Relaxed structures: InGa2AlO6

In InGa2AlO6, every O atom was replaced by S or Se. Each began in the structure of InGa2AlO6, and the atoms and the lattice relaxed within its symmetry.

InGa2AlS6 (Cm), relaxed in PBE (VASP):
{"group": "Cm", "cell": {"a": 16.017, "b": 3.721, "c": 7.154, "beta": 101.86}, "sites": [["Al", "2a", 0.3451, 0, 0.6947], ["Ga", "2a", 0.083, 0, 0.8074], ["Ga", "2a", 0.408, 0.5, 0.2031], ["In", "2a", 0.1568, 0.5, 0.3289], ["S", "2a", 0.1769, 0, 0.0937], ["S", "2a", 0.1783, 0, 0.5918], ["S", "2a", 0.3277, 0.5, 0.8941], ["S", "2a", 0.3333, 0.5, 0.4533], ["S", "2a", 0.491, 0, 0.2153], ["S", "2a", 0.4999, 0, 0.7176]]}

InGa2AlSe6 (Cm), relaxed in PBE (VASP):
{"group": "Cm", "cell": {"a": 18.678, "b": 3.826, "c": 7.41, "beta": 100.47}, "sites": [["Al", "2a", 0.3741, 0, 0.7097], ["Ga", "2a", 0.0834, 0, 0.8068], ["Ga", "2a", 0.41, 0.5, 0.2165], ["In", "2a", 0.1281, 0.5, 0.3358], ["Se", "2a", 0.0061, 0.5, 0.6922], ["Se", "2a", 0.1644, 0, 0.1018], ["Se", "2a", 0.1711, 0, 0.5915], ["Se", "2a", 0.3352, 0.5, 0.9002], ["Se", "2a", 0.3409, 0.5, 0.4663], ["Se", "2a", 0.4866, 0, 0.1792]]}
